Relaxed structures: TaW6

Biaxial strain was applied to TaW6 in the (001) plane. Positive strain is tensile. The atoms and the rest of the lattice relaxed, so that the only stress is the imposed one.

TaW6 (I4/mmm), -1.5% biaxial strain in the (001) plane, relaxed in PBE (VASP):
{"group": "I4/mmm", "cell": {"a": 3.15, "c": 22.741}, "sites": [["Ta", "2b", 0, 0, 0.5], ["W", "4e", 0, 0, 0.0739], ["W", "4e", 0, 0, 0.2151], ["W", "4e", 0, 0, 0.3565]]}

TaW6 (I4/mmm), -0.75% biaxial strain in the (001) plane, relaxed in PBE (VASP):
{"group": "I4/mmm", "cell": {"a": 3.174, "c": 22.595}, "sites": [["Ta", "2b", 0, 0, 0.5], ["W", "4e", 0, 0, 0.0739], ["W", "4e", 0, 0, 0.2151], ["W", "4e", 0, 0, 0.3565]]}

TaW6 (I4/mmm), +0.75% biaxial strain in the (001) plane, relaxed in PBE (VASP):
{"group": "I4/mmm", "cell": {"a": 3.222, "c": 22.333}, "sites": [["Ta", "2b", 0, 0, 0.5], ["W", "4e", 0, 0, 0.0737], ["W", "4e", 0, 0, 0.2151], ["W", "4e", 0, 0, 0.3566]]}

TaW6 (I4/mmm), +1.5% biaxial strain in the (001) plane, relaxed in PBE (VASP):
{"group": "I4/mmm", "cell": {"a": 3.246, "c": 22.211}, "sites": [["Ta", "2b", 0, 0, 0.5], ["W", "4e", 0, 0, 0.0737], ["W", "4e", 0, 0, 0.2151], ["W", "4e", 0, 0, 0.3567]]}

TaW6 (I4/mmm), +1.5% biaxial strain in the (001) plane, other dimensions held, relaxed in PBE (VASP):
{"group": "I4/mmm", "cell": {"a": 3.246, "c": 22.46}, "sites": [["Ta", "2b", 0, 0, 0.5], ["W", "4e", 0, 0, 0.0739], ["W", "4e", 0, 0, 0.2151], ["W", "4e", 0, 0, 0.3566]]}
